Relaxed structures: Th8Cd3Cu

In Th8Cd3Cu, one Cd atom in 6 (site 3 of 3) was replaced by Al, Ga or Au. All runs used one cell of 24 atoms, in which the atoms and the lattice relaxed.

Th8Cd3Cu (P422), relaxed in PBEsol:
{"group": "P422", "cell": {"a": 7.665, "c": 5.584}, "sites": [["Cd", "1a", 0, 0, 0], ["Cd", "1b", 0, 0, 0.5], ["Cd", "1c", 0.5, 0.5, 0], ["Cu", "1d", 0.5, 0.5, 0.5], ["Th", "8p", 0.1601, 0.3498, 0.7447]]}

Al substituting for Cd (site 3 of 3) in Th8Cd3Cu (P422), 1 in 6, relaxed in r2SCAN:
{"group": "I422", "cell": {"a": 11.058, "c": 11.176}, "sites": [["Al", "2a", 0, 0, 0], ["Cd", "2b", 0, 0, 0.5], ["Cd", "4c", 0, 0.5, 0], ["Cd", "4e", 0, 0, 0.2468], ["Cu", "4d", 0, 0.5, 0.25], ["Th", "16k", 0.0936, 0.2521, 0.1258], ["Th", "16k", 0.0951, 0.2547, 0.6275]]}

Al substituting for Cd (site 3 of 3) in Th8Cd3Cu (P422), 1 in 6, relaxed in PBEsol:
{"group": "I422", "cell": {"a": 10.847, "c": 11.089}, "sites": [["Al", "2a", 0, 0, 0], ["Cd", "2b", 0, 0, 0.5], ["Cd", "4c", 0, 0.5, 0], ["Cd", "4e", 0, 0, 0.2469], ["Cu", "4d", 0, 0.5, 0.25], ["Th", "16k", 0.0939, 0.2528, 0.1257], ["Th", "16k", 0.0948, 0.2548, 0.6277]]}

Ga substituting for Cd (site 3 of 3) in Th8Cd3Cu (P422), 1 in 6, relaxed in r2SCAN:
{"group": "I422", "cell": {"a": 11.03, "c": 11.207}, "sites": [["Cd", "2b", 0, 0, 0.5], ["Cd", "4c", 0, 0.5, 0], ["Cd", "4e", 0, 0, 0.2477], ["Cu", "4d", 0, 0.5, 0.25], ["Ga", "2a", 0, 0, 0], ["Th", "16k", 0.0929, 0.2508, 0.1257], ["Th", "16k", 0.0959, 0.2552, 0.6273]]}

Ga substituting for Cd (site 3 of 3) in Th8Cd3Cu (P422), 1 in 6, relaxed in PBEsol:
{"group": "I422", "cell": {"a": 10.819, "c": 11.115}, "sites": [["Cd", "2b", 0, 0, 0.5], ["Cd", "4c", 0, 0.5, 0], ["Cd", "4e", 0, 0, 0.2477], ["Cu", "4d", 0, 0.5, 0.25], ["Ga", "2a", 0, 0, 0], ["Th", "16k", 0.093, 0.2515, 0.1254], ["Th", "16k", 0.0957, 0.2552, 0.6275]]}

Au substituting for Cd (site 3 of 3) in Th8Cd3Cu (P422), 1 in 6, relaxed in r2SCAN:
{"group": "I422", "cell": {"a": 10.973, "c": 11.32}, "sites": [["Au", "2a", 0, 0, 0], ["Cd", "2b", 0, 0, 0.5], ["Cd", "4c", 0, 0.5, 0], ["Cd", "4e", 0, 0, 0.2515], ["Cu", "4d", 0, 0.5, 0.25], ["Th", "16k", 0.0927, 0.2505, 0.1277], ["Th", "16k", 0.0969, 0.2559, 0.6269]]}

Au substituting for Cd (site 3 of 3) in Th8Cd3Cu (P422), 1 in 6, relaxed in PBEsol:
{"group": "I422", "cell": {"a": 10.77, "c": 11.216}, "sites": [["Au", "2a", 0, 0, 0], ["Cd", "2b", 0, 0, 0.5], ["Cd", "4c", 0, 0.5, 0], ["Cd", "4e", 0, 0, 0.2513], ["Cu", "4d", 0, 0.5, 0.25], ["Th", "16k", 0.0926, 0.2509, 0.1272], ["Th", "16k", 0.0966, 0.2559, 0.6269]]}
